Orthorhombic NdMo3Fe9 from first principles

The starting structure is that of TbMo3Fe9 (Imm2), with Tb replaced by Nd.

VASP relaxed the atoms and the lattice in PBE, with PBE PAW potentials (Fe_pv, Mo_pv, Nd_3), a 520 eV cutoff, Gaussian smearing of 0.1 eV and 6×6×6 k-points along the computed cell's own vectors. The spins are collinear and spin–orbit coupling is left out, so no moment has an orbital part. An atom's moment is the part within a sphere round it, so the atoms' moments needn't add up to the cell's. In a test, such moments on V to Ni lay typically 0.2 to 0.4 μB from measured ordered moments. In a test, a search of spin orders like the one below ended with antiparallel spins for three in four known antiferromagnets, and with parallel ones for seven in eight ferromagnets.

Computing times, on virtual CPUs of a shared Intel Xeon server
Method | k-points | Work | Runs | Total CPU time
PBE (VASP) | 6×6×6 | 1 cell of 13 atoms, relaxed | 7 | 11 h
A total includes any relaxation, mostly from another method's geometry, and further runs for band edges, spin states, other properties or references, whose cells and meshes can differ.

The 4f electrons of Nd are frozen in the core, as in Nd³⁺, so no computed moment includes theirs. By Hund's rules the free ion has 3.27 μB, from spin and orbit together, and a crystal's field can lower that. The PBE formation energy is against the pure elements, each relaxed by the same method, and has no fitted corrections. In a test on known compounds, such values lay typically 0.05 eV per atom from measured enthalpies, and over 0.18 in one case of ten.

The crystal is orthorhombic (Imm2). Its 13-atom cell in extended XYZ format, in Å:
13
Lattice="-2.3843 4.3234 4.3324 2.3843 -4.3234 4.3324 2.3843 4.3234 -4.3324" pbc="T T T"
Fe -1.185 2.166 2.165
Fe 1.185 2.166 2.165
Fe -1.185 6.481 2.165
Fe 1.185 6.481 2.165
Fe 0 4.323 2.414
Fe 2.384 0 1.94
Fe 2.384 1.974 -0.017
Fe 0 2.349 4.315
Fe 0 0 3.12
Mo 0 0 5.55
Mo 2.384 1.219 4.298
Mo 2.384 -1.219 4.298
Nd 0 0 0.08

Spin moments in μB, without the 4f electrons of Nd, in the same order of atoms:
PBE: 1.64 1.64 1.64 1.64 2.03 2.17 1.96 1.96 2.22 −0.60 −0.37 −0.37 −0.18

Net spin moment of the 13-atom cell, without the 4f electrons of Nd: PBE gives 15.02 μB
Formation energy: PBE gives 0.026 eV/atom
Volume: PBE gives 13.74 Å³ per atom

In PBE the state given has antiparallel spins that don't cancel, and no gap or one of under 0.1 eV. Its spins started with sizes of 3 μB on Fe. The crystal was first relaxed from a start with parallel spins, and two other patterns of signs were then tried at that geometry. The first state is the one given. The nearest other had antiparallel spins that cancel, and lay 10 meV per atom of Fe above it. An order that wasn't tried may lie lower. The relaxation kept the symmetry of the atoms and their starting spins. Any distortions of under 0.02 Å were then averaged out.

As the formation energy is positive, the crystal is unstable against its elements in this method.